Relaxed structures: RbKBr2

In RbKBr2, every K atom was replaced by Li, Na, Ag or Cs. Each began in the structure of RbKBr2, and the atoms and the lattice relaxed within its symmetry.

RbKBr2 (R-3m), relaxed in r2SCAN (our DFT code):
{"group": "R-3m", "cell": {"a": 4.78, "c": 23.492}, "sites": [["Br", "6c", 0, 0, 0.2458], ["K", "3b", 0, 0, 0.5], ["Rb", "3a", 0, 0, 0]]}

RbKBr2 (R-3m), relaxed in PBEsol (VASP):
{"group": "R-3m", "cell": {"a": 4.737, "c": 23.252}, "sites": [["Br", "6c", 0, 0, 0.2461], ["K", "3b", 0, 0, 0.5], ["Rb", "3a", 0, 0, 0]]}

RbKBr2 (R-3m), relaxed in LDA (our DFT code):
{"group": "R-3m", "cell": {"a": 4.605, "c": 22.625}, "sites": [["Br", "6c", 0, 0, 0.2456], ["K", "3b", 0, 0, 0.5], ["Rb", "3a", 0, 0, 0]]}

RbKBr2 (R-3m), relaxed in BEEF-vdW (VASP):
{"group": "R-3m", "cell": {"a": 4.894, "c": 24.05}, "sites": [["Br", "6c", 0, 0, 0.246], ["K", "3b", 0, 0, 0.5], ["Rb", "3a", 0, 0, 0]]}

RbKBr2 (R-3m), relaxed in r2SCAN+SOC (our DFT code):
{"group": "R-3m", "cell": {"a": 4.779, "c": 23.49}, "sites": [["Br", "6c", 0, 0, 0.2458], ["K", "3b", 0, 0, 0.5], ["Rb", "3a", 0, 0, 0]]}

RbKBr2 (R-3m), relaxed in HSE06 (our DFT code):
{"group": "R-3m", "cell": {"a": 4.82, "c": 23.662}, "sites": [["Br", "6c", 0, 0, 0.2462], ["K", "3b", 0, 0, 0.5], ["Rb", "3a", 0, 0, 0]]}

RbKBr2 (R-3m), relaxed in r2SCAN0+SOC (our DFT code):
{"group": "R-3m", "cell": {"a": 4.771, "c": 23.444}, "sites": [["Br", "6c", 0, 0, 0.2459], ["K", "3b", 0, 0, 0.5], ["Rb", "3a", 0, 0, 0]]}

RbLiBr2 (R-3m), unstable to distortion according to a learned potential, relaxed in r2SCAN (our DFT code):
{"group": "R-3m", "cell": {"a": 4.293, "c": 22.49}, "sites": [["Br", "6c", 0, 0, 0.2322], ["Li", "3b", 0, 0, 0.5], ["Rb", "3a", 0, 0, 0]]}

RbLiBr2 (R-3m), unstable to distortion according to a learned potential, relaxed in PBEsol (VASP):
{"group": "R-3m", "cell": {"a": 4.241, "c": 22.146}, "sites": [["Br", "6c", 0, 0, 0.2317], ["Li", "3b", 0, 0, 0.5], ["Rb", "3a", 0, 0, 0]]}

RbLiBr2 (R-3m), unstable to distortion according to a learned potential, relaxed in LDA (our DFT code):
{"group": "R-3m", "cell": {"a": 4.134, "c": 21.771}, "sites": [["Br", "6c", 0, 0, 0.2315], ["Li", "3b", 0, 0, 0.5], ["Rb", "3a", 0, 0, 0]]}

RbLiBr2 (R-3m), unstable to distortion according to a learned potential, relaxed in BEEF-vdW (VASP):
{"group": "R-3m", "cell": {"a": 4.367, "c": 22.749}, "sites": [["Br", "6c", 0, 0, 0.2317], ["Li", "3b", 0, 0, 0.5], ["Rb", "3a", 0, 0, 0]]}

RbLiBr2 (R-3m), unstable to distortion according to a learned potential, relaxed in r2SCAN+SOC (our DFT code):
{"group": "R-3m", "cell": {"a": 4.292, "c": 22.489}, "sites": [["Br", "6c", 0, 0, 0.2322], ["Li", "3b", 0, 0, 0.5], ["Rb", "3a", 0, 0, 0]]}

RbLiBr2 (R-3m), unstable to distortion according to a learned potential, relaxed in HSE06 (our DFT code):
{"group": "R-3m", "cell": {"a": 4.318, "c": 22.461}, "sites": [["Br", "6c", 0, 0, 0.2321], ["Li", "3b", 0, 0, 0.5], ["Rb", "3a", 0, 0, 0]]}

RbLiBr2 (R-3m), unstable to distortion according to a learned potential, relaxed in r2SCAN0+SOC (our DFT code):
{"group": "R-3m", "cell": {"a": 4.278, "c": 22.431}, "sites": [["Br", "6c", 0, 0, 0.2322], ["Li", "3b", 0, 0, 0.5], ["Rb", "3a", 0, 0, 0]]}

RbNaBr2 (R-3m), relaxed in PBEsol (VASP):
{"group": "R-3m", "cell": {"a": 4.483, "c": 22.449}, "sites": [["Br", "6c", 0, 0, 0.2378], ["Na", "3b", 0, 0, 0.5], ["Rb", "3a", 0, 0, 0]]}

RbNaBr2 (R-3m), relaxed in LDA (our DFT code):
{"group": "R-3m", "cell": {"a": 4.361, "c": 21.949}, "sites": [["Br", "6c", 0, 0, 0.2372], ["Na", "3b", 0, 0, 0.5], ["Rb", "3a", 0, 0, 0]]}

RbNaBr2 (R-3m), relaxed in BEEF-vdW (VASP):
{"group": "R-3m", "cell": {"a": 4.599, "c": 23.152}, "sites": [["Br", "6c", 0, 0, 0.2373], ["Na", "3b", 0, 0, 0.5], ["Rb", "3a", 0, 0, 0]]}

RbNaBr2 (R-3m), relaxed in r2SCAN+SOC (our DFT code):
{"group": "R-3m", "cell": {"a": 4.504, "c": 22.743}, "sites": [["Br", "6c", 0, 0, 0.2374], ["Na", "3b", 0, 0, 0.5], ["Rb", "3a", 0, 0, 0]]}

RbNaBr2 (R-3m), relaxed in HSE06 (our DFT code):
{"group": "R-3m", "cell": {"a": 4.548, "c": 22.809}, "sites": [["Br", "6c", 0, 0, 0.2378], ["Na", "3b", 0, 0, 0.5], ["Rb", "3a", 0, 0, 0]]}

RbNaBr2 (R-3m), relaxed in r2SCAN0+SOC (our DFT code):
{"group": "R-3m", "cell": {"a": 4.493, "c": 22.686}, "sites": [["Br", "6c", 0, 0, 0.2375], ["Na", "3b", 0, 0, 0.5], ["Rb", "3a", 0, 0, 0]]}

RbAgBr2 (R-3m), relaxed in r2SCAN (our DFT code):
{"group": "R-3m", "cell": {"a": 4.439, "c": 21.991}, "sites": [["Ag", "3b", 0, 0, 0.5], ["Br", "6c", 0, 0, 0.2336], ["Rb", "3a", 0, 0, 0]]}

RbAgBr2 (R-3m), relaxed in PBEsol (VASP):
{"group": "R-3m", "cell": {"a": 4.376, "c": 21.512}, "sites": [["Ag", "3b", 0, 0, 0.5], ["Br", "6c", 0, 0, 0.2321], ["Rb", "3a", 0, 0, 0]]}

RbAgBr2 (R-3m), relaxed in LDA (our DFT code):
{"group": "R-3m", "cell": {"a": 4.289, "c": 21.076}, "sites": [["Ag", "3b", 0, 0, 0.5], ["Br", "6c", 0, 0, 0.2323], ["Rb", "3a", 0, 0, 0]]}

RbAgBr2 (R-3m), relaxed in BEEF-vdW (VASP):
{"group": "R-3m", "cell": {"a": 4.585, "c": 22.329}, "sites": [["Ag", "3b", 0, 0, 0.5], ["Br", "6c", 0, 0, 0.2348], ["Rb", "3a", 0, 0, 0]]}

RbAgBr2 (R-3m), relaxed in r2SCAN+SOC (our DFT code):
{"group": "R-3m", "cell": {"a": 4.441, "c": 21.98}, "sites": [["Ag", "3b", 0, 0, 0.5], ["Br", "6c", 0, 0, 0.2336], ["Rb", "3a", 0, 0, 0]]}

RbAgBr2 (R-3m), relaxed in HSE06 (our DFT code):
{"group": "R-3m", "cell": {"a": 4.48, "c": 22.085}, "sites": [["Ag", "3b", 0, 0, 0.5], ["Br", "6c", 0, 0, 0.234], ["Rb", "3a", 0, 0, 0]]}

RbAgBr2 (R-3m), relaxed in r2SCAN0+SOC (our DFT code):
{"group": "R-3m", "cell": {"a": 4.432, "c": 22.036}, "sites": [["Ag", "3b", 0, 0, 0.5], ["Br", "6c", 0, 0, 0.2341], ["Rb", "3a", 0, 0, 0]]}

RbCsBr2 (R-3m), relaxed in r2SCAN (our DFT code):
{"group": "R-3m", "cell": {"a": 5.024, "c": 24.769}, "sites": [["Br", "6c", 0, 0, 0.2551], ["Cs", "3b", 0, 0, 0.5], ["Rb", "3a", 0, 0, 0]]}

RbCsBr2 (R-3m), relaxed in PBEsol (VASP):
{"group": "R-3m", "cell": {"a": 4.962, "c": 24.391}, "sites": [["Br", "6c", 0, 0, 0.2546], ["Cs", "3b", 0, 0, 0.5], ["Rb", "3a", 0, 0, 0]]}

RbCsBr2 (R-3m), relaxed in LDA (our DFT code):
{"group": "R-3m", "cell": {"a": 4.831, "c": 23.797}, "sites": [["Br", "6c", 0, 0, 0.2551], ["Cs", "3b", 0, 0, 0.5], ["Rb", "3a", 0, 0, 0]]}

RbCsBr2 (R-3m), relaxed in BEEF-vdW (VASP):
{"group": "R-3m", "cell": {"a": 5.139, "c": 25.269}, "sites": [["Br", "6c", 0, 0, 0.2546], ["Cs", "3b", 0, 0, 0.5], ["Rb", "3a", 0, 0, 0]]}

RbCsBr2 (R-3m), relaxed in r2SCAN+SOC (our DFT code):
{"group": "R-3m", "cell": {"a": 5.023, "c": 24.767}, "sites": [["Br", "6c", 0, 0, 0.2551], ["Cs", "3b", 0, 0, 0.5], ["Rb", "3a", 0, 0, 0]]}

RbCsBr2 (R-3m), relaxed in HSE06 (our DFT code):
{"group": "R-3m", "cell": {"a": 5.059, "c": 24.869}, "sites": [["Br", "6c", 0, 0, 0.2545], ["Cs", "3b", 0, 0, 0.5], ["Rb", "3a", 0, 0, 0]]}

RbCsBr2 (R-3m), relaxed in r2SCAN0+SOC (our DFT code):
{"group": "R-3m", "cell": {"a": 5.012, "c": 24.701}, "sites": [["Br", "6c", 0, 0, 0.255], ["Cs", "3b", 0, 0, 0.5], ["Rb", "3a", 0, 0, 0]]}

RbAgBr2 (R-3m), held on the lattice of RbKBr2, relaxed in r2SCAN (our DFT code):
{"group": "R-3m", "cell": {"a": 4.78, "c": 23.493}, "sites": [["Ag", "3b", 0, 0, 0.5], ["Br", "6c", 0, 0, 0.232], ["Rb", "3a", 0, 0, 0]]}

RbAgBr2 (R-3m), held on the lattice of RbKBr2, relaxed in PBEsol (VASP):
{"group": "R-3m", "cell": {"a": 4.737, "c": 23.253}, "sites": [["Ag", "3b", 0, 0, 0.5], ["Br", "6c", 0, 0, 0.2294], ["Rb", "3a", 0, 0, 0]]}

RbAgBr2 (R-3m), held on the lattice of RbKBr2, relaxed in LDA (our DFT code):
{"group": "R-3m", "cell": {"a": 4.605, "c": 22.625}, "sites": [["Ag", "3b", 0, 0, 0.5], ["Br", "6c", 0, 0, 0.2291], ["Rb", "3a", 0, 0, 0]]}

RbAgBr2 (R-3m), held on the lattice of RbKBr2, relaxed in BEEF-vdW (VASP):
{"group": "R-3m", "cell": {"a": 4.894, "c": 24.049}, "sites": [["Ag", "3b", 0, 0, 0.5], ["Br", "6c", 0, 0, 0.2358], ["Rb", "3a", 0, 0, 0]]}

RbAgBr2 (R-3m), held on the lattice of RbKBr2, relaxed in r2SCAN+SOC (our DFT code):
{"group": "R-3m", "cell": {"a": 4.779, "c": 23.49}, "sites": [["Ag", "3b", 0, 0, 0.5], ["Br", "6c", 0, 0, 0.232], ["Rb", "3a", 0, 0, 0]]}

RbAgBr2 (R-3m), held on the lattice of RbKBr2, relaxed in HSE06 (our DFT code):
{"group": "R-3m", "cell": {"a": 4.819, "c": 23.665}, "sites": [["Ag", "3b", 0, 0, 0.5], ["Br", "6c", 0, 0, 0.2333], ["Rb", "3a", 0, 0, 0]]}

RbAgBr2 (R-3m), held on the lattice of RbKBr2, relaxed in r2SCAN0+SOC (our DFT code):
{"group": "R-3m", "cell": {"a": 4.77, "c": 23.448}, "sites": [["Ag", "3b", 0, 0, 0.5], ["Br", "6c", 0, 0, 0.2328], ["Rb", "3a", 0, 0, 0]]}
